Relaxed structures: Al2AsSb

One point defect at a time was put into Al2AsSb: As vacancy; Li interstitial; O interstitial. The perfect cell has 28 atoms. Its lattice was held, and the atoms relaxed.

A neutral As vacancy in Al2AsSb (R3m), 28-atom cell, relaxed in PBEsol (VASP):
{"group": "R3", "cell": {"a": 11.082, "c": 20.573}, "sites": [["Al", "3a", 0, 0, 0.3669], ["Al", "3a", 0, 0, 0.9361], ["Al", "9b", 0.0441, 0.8129, 0.5973], ["Al", "9b", 0.0465, 0.807, 0.0918], ["Al", "9b", 0.1417, 0.425, 0.4265], ["Al", "9b", 0.1474, 0.4326, 0.9447], ["As", "9b", 0.0414, 0.8048, 0.971], ["As", "9b", 0.142, 0.4309, 0.3059], ["Sb", "3a", 0, 0, 0.8074], ["Sb", "9b", 0.0415, 0.8289, 0.463], ["Sb", "9b", 0.1454, 0.4315, 0.812]]}

A neutral Li interstitial in Al2AsSb (R3m), 28-atom cell, relaxed in PBEsol (VASP):
{"group": "R3", "cell": {"a": 11.082, "c": 20.573}, "sites": [["Al", "3a", 0, 0, 0.3748], ["Al", "3a", 0, 0, 0.8641], ["Al", "9b", 0.0477, 0.8089, 0.0407], ["Al", "9b", 0.048, 0.8098, 0.5292], ["Al", "9b", 0.1402, 0.4245, 0.3751], ["Al", "9b", 0.1509, 0.4299, 0.8603], ["As", "3a", 0, 0, 0.7437], ["As", "9b", 0.0465, 0.8097, 0.4096], ["As", "9b", 0.1437, 0.4296, 0.7413], ["Li", "3a", 0, 0, 0.621], ["Sb", "3a", 0, 0, 0.2455], ["Sb", "9b", 0.0465, 0.8087, 0.9116], ["Sb", "9b", 0.1363, 0.4198, 0.2438]]}

A neutral O interstitial in Al2AsSb (R3m), 28-atom cell, relaxed in PBEsol (VASP):
{"group": "R3", "cell": {"a": 11.082, "c": 20.573}, "sites": [["Al", "3a", 0, 0, 0.5056], ["Al", "3a", 0, 0, 0.9891], ["Al", "9b", 0.0364, 0.8549, 0.1715], ["Al", "9b", 0.0456, 0.8089, 0.653], ["Al", "9b", 0.1381, 0.4218, 0.9934], ["Al", "9b", 0.1611, 0.4223, 0.5066], ["As", "3a", 0, 0, 0.8711], ["As", "9b", 0.0214, 0.788, 0.5349], ["As", "9b", 0.119, 0.3991, 0.8764], ["O", "3a", 0, 0, 0.1648], ["Sb", "3a", 0, 0, 0.3731], ["Sb", "9b", 0.0416, 0.8067, 0.0437], ["Sb", "9b", 0.1455, 0.433, 0.3766]]}
